Relaxed structures from a DFT study of interstitial Ar in TiO2 (I41/amd)

They can include metastable forms and reference structures, such as a clean host or a free molecule. Learned potentials proposed many of the starting structures, and made any amorphous part.

A periodic cell (ArO48Ti24), relaxed in r2SCAN:
73
Lattice="0 0 9.58 -7.5551 7.5551 0 -9.4438 -1.8888 4.79" pbc="T T T"
Ti -3.756 2.853 1.204
Ti -7.502 6.726 1.205
O -5.631 2.697 1.643
O -1.917 -0.22 1.807
O -3.746 2.847 3.193
O -7.532 2.864 3.178
O -11.33 6.442 3.166
O -7.564 6.454 3.154
Ti -5.66 -0.979 3.589
Ti -9.43 2.845 3.564
Ti -5.646 2.796 3.597
Ti -9.448 6.691 3.593
O -9.459 0.944 3.989
O -5.624 0.912 3.994
O -13.265 4.693 3.993
O -9.429 4.726 3.982
O -5.627 4.694 3.992
O -1.851 0.972 4.089
O -5.661 -0.953 5.57
O -9.284 -0.91 5.554
O -13.29 2.817 5.587
O -9.452 2.838 5.577
O -5.701 2.801 5.572
O -9.465 6.631 5.607
Ti -5.676 0.929 5.986
Ti -9.434 0.995 5.968
Ti -1.892 0.962 6.031
Ti -13.217 4.721 5.961
Ti -9.454 4.749 5.98
Ti -5.691 4.696 5.962
O -11.328 0.913 6.373
O -3.788 0.943 6.412
O -7.547 0.975 6.388
O -11.364 4.718 6.366
O -7.551 4.722 6.367
O -15.119 4.837 6.401
O -13.247 4.669 7.933
O -9.449 4.702 7.927
O -5.673 4.733 7.946
O -9.439 0.879 7.951
O -5.67 0.886 7.978
O -1.885 0.958 8.009
Ti -11.311 0.942 8.385
Ti -7.565 0.921 8.374
Ti -3.783 0.923 8.372
Ti -15.13 4.689 8.388
Ti -11.395 4.679 8.38
Ti -7.522 4.683 8.376
O -7.595 -0.984 8.785
O -11.215 2.814 8.775
O -7.63 2.801 8.763
O -3.741 2.821 8.792
O -11.231 6.586 8.84
O -7.672 6.594 8.843
O -7.506 0.917 10.341
O -3.928 0.964 10.339
O -11.815 4.643 10.283
O -7.116 4.639 10.301
O -11.4 0.948 10.371
O -15.072 4.705 10.372
Ar -9.464 5.086 10.623
Ti -7.551 -0.954 10.768
Ti -11.419 2.817 10.782
Ti -7.478 2.804 10.774
Ti -11.36 6.727 10.796
O -9.435 -0.923 11.191
O -5.671 -0.844 11.204
O -13.263 2.66 11.205
O -9.434 2.659 11.205
O -11.35 2.913 12.746
O -7.551 -1.013 12.761
Ti -9.433 -0.945 13.166
Ti -13.232 2.8 13.165

A periodic cell (ArO48Ti24, charge +2), relaxed in r2SCAN:
73
Lattice="0 0 9.58 -7.5551 7.5551 0 -9.4438 -1.8888 4.79" pbc="T T T"
Ti -7.372 6.66 1.144
Ti -3.728 2.862 1.188
O -9.466 6.649 1.47
O -5.613 2.682 1.596
O -7.592 2.87 3.097
O -11.321 6.565 3.096
O -7.595 6.563 3.101
O -3.785 2.866 3.193
Ti -5.673 -0.941 3.599
Ti -5.678 2.823 3.598
Ti -9.446 2.787 3.683
Ti -9.465 6.651 3.686
O -9.448 0.94 3.978
O -5.677 0.942 3.985
O -1.907 0.942 3.984
O -13.206 4.72 3.969
O -5.703 4.718 3.97
O -9.447 4.721 4.102
O -9.485 -0.941 5.562
O -5.606 -0.933 5.553
O -13.27 2.843 5.566
O -9.445 2.809 5.598
O -5.761 2.825 5.551
O -9.484 6.636 5.602
Ti -9.434 0.923 6.009
Ti -5.679 0.945 5.976
Ti -1.921 0.975 6.006
Ti -13.169 4.734 5.958
Ti -9.459 4.723 6.032
Ti -5.745 4.712 5.957
O -7.564 0.895 6.374
O -11.335 0.953 6.384
O -3.797 1.017 6.375
O -11.337 4.719 6.385
O -7.579 4.744 6.389
O -15.064 4.884 6.373
O -13.255 4.674 7.927
O -5.656 4.759 7.932
O -9.451 0.915 7.957
O -5.674 0.934 7.964
O -1.904 0.954 7.955
O -9.455 4.712 8.041
Ti -7.564 0.922 8.355
Ti -11.344 0.958 8.365
Ti -3.788 0.969 8.351
Ti -15.119 4.714 8.387
Ti -11.383 4.73 8.383
Ti -7.527 4.709 8.386
O -7.547 2.809 8.744
O -7.579 -0.961 8.788
O -11.324 2.822 8.759
O -3.761 2.849 8.789
O -11.352 6.631 8.753
O -7.594 6.616 8.766
O -7.629 0.937 10.349
O -11.746 4.726 10.274
O -7.176 4.715 10.286
O -11.315 0.949 10.354
O -3.739 0.959 10.352
O -15.092 4.716 10.358
Ti -11.54 2.798 10.715
Ti -7.376 2.762 10.708
Ti -11.543 6.698 10.705
Ti -7.631 -0.96 10.768
O -9.449 2.83 11.039
Ar -9.465 4.744 11.119
O -9.469 -0.941 11.171
O -5.747 -0.785 11.18
O -13.295 2.678 11.164
O -11.312 2.886 12.674
O -7.57 -0.99 12.767
Ti -9.456 -0.966 13.154
Ti -13.236 2.836 13.17

A periodic cell (ArO48Ti24, charge +1, atomic moments summing to 0.9 μB), relaxed in r2SCAN:
73
Lattice="0 0 9.58 -7.5551 7.5551 0 -9.4438 -1.8888 4.79" pbc="T T T"
Ti -7.464 6.675 1.147
Ti -3.774 2.865 1.18
O -5.662 2.735 1.601
O -9.458 7.037 1.551
O -7.594 2.924 3.122
O -11.313 6.52 3.121
O -7.593 6.503 3.116
O -3.793 2.867 3.171
Ti -5.663 -0.949 3.58
Ti -9.451 2.792 3.635
Ti -5.689 2.831 3.578
Ti -9.455 6.654 3.638
O -9.453 0.949 3.988
O -5.674 0.943 3.971
O -1.885 0.941 3.996
O -13.237 4.723 3.976
O -5.67 4.714 3.978
O -9.44 4.722 4.144
O -9.366 -0.921 5.538
O -5.637 -0.933 5.551
O -13.274 2.844 5.566
O -9.466 2.806 5.603
O -5.736 2.825 5.551
O -9.469 6.645 5.602
Ti -9.446 0.944 6.003
Ti -5.678 0.944 5.964
Ti -1.908 0.957 6.001
Ti -13.204 4.739 5.965
Ti -9.461 4.725 6.028
Ti -5.717 4.705 5.967
O -11.353 0.903 6.368
O -7.56 0.935 6.376
O -3.799 0.971 6.377
O -11.351 4.733 6.384
O -7.57 4.734 6.387
O -15.104 4.861 6.379
O -13.258 4.68 7.928
O -5.656 4.746 7.935
O -9.457 0.898 7.956
O -5.674 0.935 7.956
O -1.893 0.979 7.957
O -9.456 4.716 8.048
Ti -11.353 0.947 8.349
Ti -7.561 0.919 8.345
Ti -3.787 0.967 8.345
Ti -15.129 4.703 8.367
Ti -11.376 4.723 8.385
Ti -7.54 4.717 8.388
O -7.606 -0.971 8.772
O -11.273 2.813 8.76
O -7.613 2.805 8.755
O -3.737 2.855 8.773
O -11.286 6.634 8.765
O -7.634 6.63 8.76
O -11.444 0.932 10.33
O -7.479 0.915 10.331
O -3.878 0.977 10.33
O -11.738 4.723 10.255
O -7.199 4.722 10.266
O -15.091 4.713 10.358
Ti -11.454 2.781 10.727
Ti -7.477 2.754 10.716
Ti -11.44 6.696 10.719
Ti -7.582 -0.971 10.757
O -9.453 2.428 11.118
O -9.449 -0.89 11.156
O -5.696 -0.839 11.184
O -13.26 2.702 11.169
Ar -9.476 4.739 11.208
O -7.558 -0.991 12.747
O -11.315 2.946 12.696
Ti -9.442 -0.946 13.138
Ti -13.23 2.843 13.153

A periodic cell (ArO48Ti24, charge +2), relaxed in r2SCAN:
73
Lattice="0 0 9.58 -7.5551 7.5551 0 -9.4438 -1.8888 4.79" pbc="T T T"
Ti -4.197 2.878 1.171
Ti -7.577 6.561 1.217
O -5.881 3.001 1.615
O -9.489 6.756 1.609
O -3.746 2.818 3.035
O -7.624 2.775 3.186
O -7.614 6.537 3.196
O -11.378 6.579 3.194
Ti -5.704 -1.003 3.602
Ti -9.545 2.801 3.625
Ti -9.49 6.597 3.595
Ti -5.813 2.828 3.659
O -9.434 0.908 4.023
O -5.634 0.935 3.995
O -1.917 0.92 4.042
O -13.28 4.68 4.03
O -9.556 4.686 4.028
O -5.697 4.691 4.031
O -9.154 -1.011 5.571
O -5.735 -0.971 5.571
O -10.236 2.713 5.635
O -13.149 2.79 5.614
O -8.758 2.841 5.572
O -5.796 2.811 5.599
O -9.503 6.585 5.609
Ar -11.39 0.084 5.926
Ti -5.584 0.901 5.947
Ti -9.117 0.866 5.954
Ti -13.262 4.709 6.018
Ti -9.526 4.74 6.004
Ti -5.766 4.726 6.024
Ti -1.886 0.88 6.05
O -3.795 0.934 6.424
O -15.139 4.568 6.421
O -11.408 4.883 6.445
O -7.605 4.904 6.435
O -7.43 0.836 6.461
O -9.583 0.946 7.817
O -5.7 0.877 8.014
O -1.916 0.953 8.014
O -9.512 4.574 7.951
O -13.273 4.723 8.016
O -5.742 4.659 8.016
Ti -3.855 0.913 8.414
Ti -15.156 4.687 8.393
Ti -11.388 4.733 8.401
Ti -7.63 4.715 8.385
Ti -7.541 0.908 8.452
Ti -11.391 0.946 8.582
O -7.662 -0.966 8.789
O -11.416 2.824 8.82
O -7.648 2.794 8.796
O -3.894 2.807 8.806
O -11.264 6.598 8.819
O -7.656 6.587 8.802
O -11.393 0.928 10.418
O -7.593 0.921 10.391
O -4.176 0.911 10.37
O -15.146 4.701 10.371
O -11.374 4.724 10.406
O -7.739 4.707 10.373
Ti -7.567 -0.996 10.779
Ti -7.764 2.82 10.758
Ti -11.47 2.896 10.814
Ti -11.395 6.627 10.8
O -9.473 -0.976 11.197
O -5.719 -1.049 11.2
O -13.309 2.836 11.201
O -9.555 2.808 11.248
O -7.578 -0.969 12.756
O -11.433 2.757 12.758
Ti -9.437 -0.993 13.165
Ti -13.288 2.805 13.191

A periodic cell (ArO48Ti24, charge +1, atomic moments summing to 0.9 μB), relaxed in r2SCAN:
73
Lattice="0 0 9.58 -7.5551 7.5551 0 -9.4438 -1.8888 4.79" pbc="T T T"
Ti -3.766 2.853 1.237
Ti -7.543 6.577 1.191
O -5.652 2.845 1.613
O -9.405 6.611 1.613
O -7.532 2.798 3.186
O -3.754 2.849 3.196
O -7.511 6.628 3.165
O -11.304 6.59 3.257
Ti -5.664 -0.97 3.613
Ti -9.421 2.805 3.576
Ti -5.649 2.843 3.576
Ti -9.373 6.586 3.62
O -9.456 0.911 3.996
O -5.572 0.95 4.02
O -1.938 0.951 4.017
O -13.122 4.69 3.978
O -9.459 4.687 3.978
O -5.596 4.731 4.002
O -6.04 -0.986 5.49
O -9.035 6.57 5.5
O -9.389 -0.962 5.583
O -13.277 2.812 5.563
O -9.353 2.796 5.557
O -5.775 2.856 5.561
Ti -9.452 0.92 5.978
Ti -5.777 1.033 5.955
Ti -1.695 1.01 5.963
Ti -9.362 4.646 5.958
Ti -13.26 4.672 5.963
Ti -5.641 4.75 5.993
Ar -3.76 -0.656 6.352
O -11.309 0.978 6.39
O -7.563 1.029 6.415
O -3.774 1.57 6.381
O -11.302 4.474 6.363
O -15.101 4.583 6.402
O -7.516 4.623 6.418
O -5.612 0.854 7.937
O -1.894 0.859 7.914
O -13.183 4.82 7.935
O -9.434 4.776 7.948
O -9.42 0.887 7.974
O -5.641 4.74 7.981
Ti -11.302 0.939 8.374
Ti -7.529 0.926 8.399
Ti -15.076 4.714 8.373
Ti -11.306 4.679 8.399
Ti -7.538 4.703 8.381
Ti -3.758 0.975 8.497
O -7.528 -0.952 8.789
O -11.323 2.833 8.794
O -7.522 2.82 8.782
O -3.742 2.824 8.822
O -7.524 6.598 8.785
O -11.282 6.595 8.918
O -11.173 0.961 10.346
O -7.492 0.944 10.362
O -3.76 0.961 10.418
O -15.114 4.72 10.378
O -11.318 4.69 10.403
O -7.573 4.701 10.361
Ti -7.463 -0.944 10.77
Ti -11.301 2.839 10.801
Ti -7.535 2.826 10.773
Ti -11.281 6.587 10.834
O -5.629 -0.941 11.19
O -9.375 -0.833 11.181
O -13.205 2.761 11.172
O -9.409 2.831 11.186
O -7.547 -0.984 12.737
O -11.312 2.774 12.758
Ti -9.413 -0.973 13.191
Ti -13.2 2.825 13.16

A periodic cell (ArO48Ti24, charge +1, atomic moments summing to 0.9 μB), relaxed in r2SCAN:
73
Lattice="0 0 9.58 -7.5551 7.5551 0 -9.4438 -1.8888 4.79" pbc="T T T"
Ti -3.791 2.814 1.206
Ti -7.559 6.592 1.162
O -5.666 2.839 1.579
O -9.425 6.574 1.581
O -11.28 6.8 3.143
O -7.551 2.79 3.177
O -3.773 2.838 3.155
O -7.555 6.582 3.183
Ti -5.54 -0.798 3.553
Ti -9.404 2.83 3.591
Ti -5.66 2.875 3.566
Ti -9.399 6.614 3.585
O -1.843 0.949 3.978
O -9.53 0.959 4.012
O -5.563 0.977 3.993
O -9.509 4.715 3.962
O -5.641 4.717 3.983
O -12.459 4.763 4.029
O -9.412 -0.952 5.547
O -5.766 -0.977 5.523
O -5.686 2.81 5.534
O -13.282 2.861 5.5
O -9.484 6.604 5.543
O -9.415 2.842 5.57
Ti -9.46 0.929 5.97
Ti -5.687 0.935 5.99
Ti -1.896 0.933 5.963
Ti -9.431 4.721 5.962
Ti -5.68 4.676 5.984
Ti -13.175 4.727 6.085
O -3.799 0.882 6.373
O -11.342 0.97 6.373
O -7.563 0.956 6.373
O -15.11 4.724 6.437
O -11.318 4.738 6.423
O -7.568 4.803 6.351
O -1.904 0.967 7.931
O -5.728 4.274 7.877
O -9.443 4.659 7.948
O -9.456 0.895 7.951
O -5.673 0.963 7.961
O -13.2 4.703 7.991
Ti -3.779 0.88 8.344
Ti -7.563 4.639 8.347
Ti -11.322 0.918 8.366
Ti -7.572 0.922 8.352
Ti -15.12 4.731 8.404
Ti -11.285 4.684 8.401
O -7.666 6.605 8.75
O -7.544 -0.948 8.77
O -11.314 2.818 8.781
O -7.704 2.792 8.79
O -3.686 2.777 8.778
O -11.307 6.596 8.776
O -7.511 0.943 10.335
O -7.477 4.711 10.322
O -11.385 0.934 10.354
O -3.817 0.936 10.351
O -15.12 4.715 10.39
O -11.301 4.712 10.372
Ti -11.317 2.818 10.748
Ti -7.575 -0.916 10.779
Ti -7.561 2.816 10.752
Ti -11.307 6.609 10.751
O -9.462 -0.99 11.136
O -5.647 -1.048 11.217
O -13.216 2.921 11.217
O -9.433 2.855 11.171
O -7.608 -0.575 12.68
O -11.293 2.662 12.724
Ti -9.469 -0.889 13.143
Ti -13.096 2.651 13.144
Ar -14.648 4.685 13.32

A periodic cell (ArO48Ti24), relaxed in r2SCAN:
73
Lattice="0 0 9.58 -7.5551 7.5551 0 -9.4438 -1.8888 4.79" pbc="T T T"
Ar -5.613 4.493 0.802
Ti -3.657 2.836 1.209
Ti -7.669 6.635 1.204
O -9.505 6.818 1.634
O -5.75 2.297 1.76
O -3.782 2.998 3.135
O -7.602 2.988 3.199
O -11.39 6.583 3.187
O -7.611 6.581 3.178
Ti -5.711 -0.926 3.608
Ti -5.702 2.804 3.569
Ti -9.469 2.869 3.592
Ti -9.495 6.66 3.595
O -5.683 4.739 3.914
O -5.678 0.941 4.045
O -9.428 0.986 3.992
O -1.945 0.991 3.993
O -13.378 4.729 4.007
O -9.517 4.763 3.988
O -9.482 -0.911 5.542
O -12.642 2.914 5.531
O -5.635 -0.924 5.57
O -5.681 2.844 5.578
O -9.528 2.86 5.582
O -9.438 6.665 5.56
Ti -5.69 4.727 5.944
Ti -9.441 4.753 5.942
Ti -9.418 0.958 5.969
Ti -5.654 0.957 6.001
Ti -1.891 0.97 5.989
Ti -13.112 4.732 5.995
O -7.598 4.758 6.338
O -11.312 0.812 6.403
O -7.565 0.962 6.386
O -3.784 0.991 6.407
O -15.142 4.946 6.436
O -11.304 4.981 6.425
O -5.685 4.736 7.83
O -9.454 4.712 7.936
O -9.453 1.013 7.966
O -5.681 0.96 7.991
O -1.901 0.982 7.982
O -13.206 4.655 7.952
Ti -15.141 4.741 8.322
Ti -11.332 0.983 8.397
Ti -7.568 0.965 8.378
Ti -3.793 1.006 8.385
Ti -11.341 4.784 8.39
Ti -7.629 4.758 8.359
O -7.539 -0.915 8.768
O -11.294 2.882 8.771
O -7.465 2.877 8.838
O -3.844 2.901 8.802
O -7.485 6.625 8.779
O -11.369 6.659 8.794
O -7.739 0.932 10.332
O -3.73 0.988 10.345
O -15.138 4.74 10.343
O -8.034 4.8 10.334
O -11.364 0.972 10.35
O -11.279 4.773 10.372
Ti -7.58 -0.97 10.75
Ti -11.336 2.867 10.734
Ti -7.614 2.755 10.795
Ti -11.381 6.655 10.774
O -13.205 2.884 11.132
O -9.471 -0.946 11.177
O -5.697 -0.881 11.161
O -9.466 2.722 11.201
O -7.579 -0.886 12.739
O -11.344 2.907 12.706
Ti -13.183 2.893 13.116
Ti -9.448 -0.923 13.169

A periodic cell (ArO48Ti24), relaxed in r2SCAN:
73
Lattice="0 0 9.58 -7.5551 7.5551 0 -9.4438 -1.8888 4.79" pbc="T T T"
Ti -3.757 2.825 1.187
Ti -7.676 6.557 1.175
O -5.62 2.709 1.623
O -9.493 6.763 1.724
O -7.543 2.813 3.194
O -3.75 2.868 3.174
O -11.354 6.615 3.193
O -7.595 6.562 3.193
Ti -9.449 2.98 3.536
Ti -5.652 -0.866 3.587
Ti -5.643 2.844 3.581
Ti -9.476 6.684 3.638
O -5.475 0.988 4.033
O -1.883 0.981 4.026
O -9.574 1.091 3.962
O -13.217 4.732 3.985
O -5.665 4.714 3.984
O -9.458 4.773 3.995
O -9.395 -0.955 5.393
O -5.735 -0.914 5.554
O -13.292 2.826 5.569
O -9.419 2.847 5.551
O -5.729 2.844 5.571
O -9.467 6.636 5.627
Ti -9.443 0.981 6.01
Ti -5.649 0.962 5.989
Ti -1.868 0.954 5.992
Ti -13.282 4.731 5.957
Ti -9.481 4.718 5.992
Ti -5.678 4.695 5.995
O -11.384 4.807 6.342
O -11.317 0.929 6.384
O -7.557 0.952 6.365
O -3.766 0.97 6.397
O -15.156 4.805 6.378
O -7.584 4.839 6.471
O -9.452 0.94 7.944
O -9.56 4.37 7.86
O -5.618 4.362 7.933
O -13.257 4.684 7.948
O -5.659 1.016 7.975
O -1.856 0.981 7.959
Ti -11.401 4.727 8.336
Ti -7.545 0.948 8.356
Ti -3.76 0.945 8.374
Ti -11.345 0.994 8.398
Ti -7.746 4.65 8.426
Ti -15.164 4.711 8.361
O -7.552 -0.929 8.742
O -11.344 6.606 8.738
O -11.424 2.833 8.794
O -7.695 2.812 8.823
O -3.627 2.817 8.798
O -8.516 6.2 9.127
O -7.493 0.948 10.31
O -3.794 0.927 10.342
O -15.135 4.729 10.334
O -11.251 4.742 10.325
O -11.301 0.976 10.389
O -7.247 4.663 10.43
Ti -7.504 -0.897 10.721
Ti -7.502 2.841 10.799
Ti -11.341 2.862 10.777
Ti -11.328 6.602 10.752
O -5.643 -1.042 11.158
O -9.41 -0.927 11.157
O -13.227 2.909 11.155
O -9.413 2.908 11.163
O -7.48 -0.431 12.668
O -11.335 2.894 12.727
Ar -15.719 4.806 13.039
Ti -9.45 -0.603 13.104
Ti -13.246 2.793 13.161

A periodic cell (ArO96Ti48), relaxed in r2SCAN:
145
Lattice="0 -7.5551 9.58 0 7.5551 9.58 -11.3326 -7.5551 0" pbc="T T T"
O -4.259 -2.904 0.728
Ti -11.277 -8.37 1.218
Ti -7.582 -4.73 1.2
O -5.716 -4.89 1.638
O -1.904 -0.204 1.783
O -7.577 -4.727 3.201
O -3.797 -4.639 3.167
O -3.772 -1.069 3.177
O -0.008 -1.06 3.166
Ti -9.444 -8.504 3.606
Ti -9.456 -4.717 3.595
Ti -5.686 -4.735 3.603
Ti -5.667 -0.956 3.607
Ti -1.891 -0.817 3.592
O -9.488 -6.611 3.996
O -5.653 -6.617 4.002
O -5.717 -2.842 4.003
O -1.886 -2.813 3.981
O -1.884 1.01 4.09
O -9.457 -8.494 5.581
O -9.439 -4.718 5.575
O -5.661 -4.733 5.587
O -1.892 -4.717 5.574
O -5.66 -0.943 5.587
O -1.893 -0.907 5.598
O -1.895 2.876 5.606
Ti -1.891 -2.807 5.922
Ti -9.444 -10.392 5.979
Ti -9.447 -6.602 5.985
Ti -5.676 -6.621 5.986
Ti -9.442 -2.825 5.973
Ti -5.669 -2.841 5.982
Ti -1.892 0.978 6.035
O -11.33 -6.586 6.403
O -7.56 -6.61 6.389
O -3.782 -6.625 6.398
O -11.312 -2.81 6.393
O -7.545 -2.839 6.394
O -3.778 -2.832 6.374
O -0.003 -2.829 6.373
O -3.786 0.966 6.406
O -9.421 -2.822 7.949
O -1.889 -2.813 7.948
O -9.456 -10.397 7.972
O -9.44 -6.591 7.976
O -5.667 -6.65 7.969
O -1.891 -6.59 7.98
O -5.656 -2.844 7.974
O -1.891 0.912 8.007
O -5.674 0.965 7.979
O -1.892 4.72 7.955
Ti -0.023 -2.831 8.35
Ti -7.581 -10.396 8.384
Ti -7.557 -6.618 8.387
Ti -3.779 -6.608 8.367
Ti -11.271 -2.857 8.391
Ti -7.535 -2.841 8.382
Ti -3.756 -2.832 8.351
Ti -7.559 0.937 8.384
Ti -3.784 0.938 8.384
Ti 0 0.934 8.38
O -7.586 -8.509 8.79
O -7.533 -4.725 8.79
O -3.741 -4.718 8.774
O -0.035 -4.718 8.774
O -7.524 -0.953 8.787
O -3.773 -0.95 8.777
O -0.006 -0.951 8.776
O -3.693 2.827 8.781
O -0.088 2.826 8.78
O -3.664 -8.502 8.86
O -0.116 6.607 8.854
O -11.147 -14.119 10.349
O -3.973 -6.56 10.346
O -10.859 -2.903 10.309
O -7.48 -10.395 10.377
O -11.237 -6.628 10.35
O -7.519 -6.617 10.357
O -7.629 -2.838 10.376
O -3.767 -2.824 10.36
O -0.011 -2.823 10.358
O -7.593 0.936 10.356
O -3.872 0.93 10.353
Ar -1.894 5.057 10.672
Ti -11.328 -8.488 10.77
Ti -7.551 -8.502 10.777
Ti -3.813 -8.357 10.802
Ti -11.248 -4.738 10.777
Ti -7.531 -4.725 10.78
Ti -3.768 -4.676 10.771
Ti -0.009 -4.676 10.77
Ti -7.545 -0.947 10.774
Ti -3.773 -0.932 10.768
Ti -3.87 2.82 10.78
O -9.445 -12.217 11.19
O -9.429 -8.525 11.179
O -5.669 -8.391 11.214
O -9.397 -4.885 11.22
O -1.89 -4.753 11.167
O -5.667 -4.657 11.19
O -5.678 -0.968 11.178
O -1.888 -0.902 11.167
O -9.44 -0.839 11.206
O -1.888 2.614 11.207
O -11.316 -4.643 12.749
O -7.553 -8.502 12.771
O -7.536 -4.728 12.782
O -3.766 -4.71 12.755
O -0.012 -4.706 12.754
O -7.558 -0.945 12.769
O -3.777 -0.939 12.751
O 0.001 -0.937 12.751
Ti -1.888 2.835 13.146
Ti -9.442 -8.5 13.166
Ti -9.427 -4.731 13.181
Ti -5.657 -4.724 13.174
Ti -1.889 -4.672 13.19
Ti -5.667 -0.95 13.166
Ti -1.889 -0.935 13.171
O -9.455 -10.382 13.571
O -9.456 -6.614 13.583
O -5.626 -6.616 13.579
O -9.396 -2.838 13.579
O -5.653 -2.831 13.569
O -1.89 -2.812 13.569
O -1.891 0.953 13.585
O -9.426 -8.499 15.153
O -9.452 -4.729 15.168
O -5.677 -4.72 15.157
O -5.69 -0.946 15.15
O -1.889 -0.929 15.155
Ti -9.442 -6.616 15.566
Ti -5.669 -6.607 15.569
Ti -5.676 -2.831 15.55
Ti -1.896 -2.807 15.62
Ti -1.891 0.963 15.562
O -7.556 -6.608 15.97
O -7.57 -2.835 15.973
O -3.805 -2.806 15.973
O 0 0.936 15.976
O -9.449 -6.653 17.549
O -5.695 -2.829 17.527
Ti -0.004 0.949 17.947
Ti -3.85 -2.857 17.976
O -7.586 -4.726 18.37

A periodic cell (ArO96Ti48, charge +2), relaxed in r2SCAN:
145
Lattice="0 -7.5551 9.58 0 7.5551 9.58 -11.3326 -7.5551 0" pbc="T T T"
O -3.753 -2.825 0.793
Ti -7.408 -4.732 1.171
O -5.624 -4.666 1.643
O -1.891 -0.807 1.569
O -9.254 -4.858 1.681
O -3.755 -4.733 3.197
O -0.005 -0.954 3.165
O -3.771 -0.935 3.167
O -7.508 -4.717 3.264
Ti -9.438 -8.504 3.586
Ti -5.666 -0.965 3.594
Ti -1.89 -0.94 3.572
Ti -9.347 -4.722 3.669
Ti -5.623 -4.722 3.658
O -9.5 -6.609 4.004
O -5.639 -6.619 4.006
O -5.624 -2.833 4.026
O -1.889 -2.825 3.989
O -1.881 0.95 4.012
O -9.442 -8.503 5.579
O -9.454 -4.726 5.597
O -5.658 -4.725 5.612
O -1.898 -4.715 5.592
O -1.891 -0.951 5.578
O -5.683 -0.942 5.583
O -1.893 2.841 5.612
Ti -9.428 -10.383 5.991
Ti -9.457 -6.635 5.996
Ti -5.697 -6.626 5.98
Ti -9.456 -2.813 5.991
Ti -5.681 -2.827 6.006
Ti -1.903 -2.838 5.986
Ti -5.653 0.923 5.98
Ti -1.898 0.885 6.009
O -7.577 -6.605 6.384
O -3.794 -6.618 6.402
O -7.567 -2.843 6.391
O -3.789 -2.809 6.393
O -0.006 -2.825 6.425
O -3.774 0.943 6.394
O -0.014 0.936 6.406
O -0.01 4.721 6.389
O -9.425 -10.383 7.942
O -1.909 -2.898 7.945
O -9.462 -6.657 7.984
O -5.704 -6.653 7.953
O -1.895 -6.561 8.014
O -9.462 -2.819 7.972
O -5.678 -2.827 7.99
O -5.657 0.932 7.962
O -1.901 0.931 7.985
O -1.894 4.706 7.976
Ti -7.575 -10.383 8.389
Ti -7.573 -6.629 8.387
Ti -3.838 -6.631 8.361
Ti -0.012 -2.851 8.361
Ti -7.57 -2.83 8.377
Ti -3.772 -2.826 8.366
Ti -7.532 0.925 8.381
Ti -3.787 0.944 8.395
Ti -0.011 0.92 8.381
Ti -0.009 4.707 8.372
O -11.247 -12.295 8.792
O -7.571 -8.508 8.806
O -3.73 -8.495 8.782
O -7.611 -4.733 8.777
O -3.882 -4.725 8.777
O -3.769 -0.956 8.804
O -0.057 -0.976 8.813
O -7.551 -0.947 8.782
O -3.776 2.833 8.795
O -0.008 2.814 8.794
O -0.049 6.6 8.776
O -11.007 -14.208 10.336
O -10.572 -10.371 10.345
O -4.137 -6.626 10.342
O -7.627 -2.838 10.35
O -7.64 -10.395 10.381
O -7.489 -6.601 10.368
O -3.663 -2.86 10.382
O -0.705 -2.94 10.404
O -7.473 0.927 10.369
O -3.853 0.949 10.371
O -0.001 0.932 10.378
O -0.022 4.716 10.369
Ti -10.944 -12.338 10.734
Ar -1.904 -5.565 10.697
Ti -7.709 -4.728 10.737
Ti -4.164 -4.667 10.716
Ti -7.565 -8.502 10.794
Ti -3.813 -8.484 10.771
Ti -11.3 -0.967 10.774
Ti -7.539 -0.958 10.778
Ti -3.768 -0.932 10.786
Ti -0.007 -0.901 10.79
Ti -3.75 2.844 10.772
Ti -0.044 2.837 10.767
O -5.692 -8.607 11.203
O -9.426 -8.307 11.224
O -9.496 -4.739 11.197
O -5.837 -4.539 11.206
O -9.422 -1.013 11.198
O -5.656 -1.032 11.189
O -1.912 -0.767 11.216
O -1.895 2.803 11.184
O -3.694 -4.71 12.594
O -0.093 -4.689 12.588
O -0.01 -1.034 12.745
O -7.556 -8.513 12.797
O -7.59 -4.769 12.799
O -3.778 -0.959 12.779
O -7.549 -0.919 12.772
O -0.018 2.843 12.767
Ti -9.445 -8.485 13.171
Ti -9.486 -4.721 13.215
Ti -5.75 -4.721 13.231
Ti -5.662 -0.956 13.174
Ti -1.899 -0.902 13.174
Ti -1.891 2.835 13.197
Ti -1.897 -4.687 13.358
O -9.468 -10.397 13.573
O -9.495 -6.614 13.595
O -5.615 -6.605 13.558
O -9.448 -2.833 13.577
O -5.652 -2.842 13.587
O -1.909 -2.81 13.596
O -1.866 0.95 13.615
O -9.438 -8.501 15.169
O -9.461 -4.721 15.172
O -5.664 -4.724 15.156
O -5.685 -0.954 15.165
O -1.896 -0.92 15.193
Ti -9.419 -6.617 15.569
Ti -5.667 -2.82 15.588
Ti -1.901 -2.757 15.601
Ti -1.902 0.966 15.618
O -11.328 -6.619 15.982
O -7.539 -6.597 15.96
O -7.549 -2.85 15.969
O -3.783 -2.833 15.98
O -9.411 -6.632 17.54
O -5.668 -2.814 17.57
Ti -11.291 -6.648 17.919
Ti -3.789 -2.833 17.971
O -7.51 -4.726 18.385
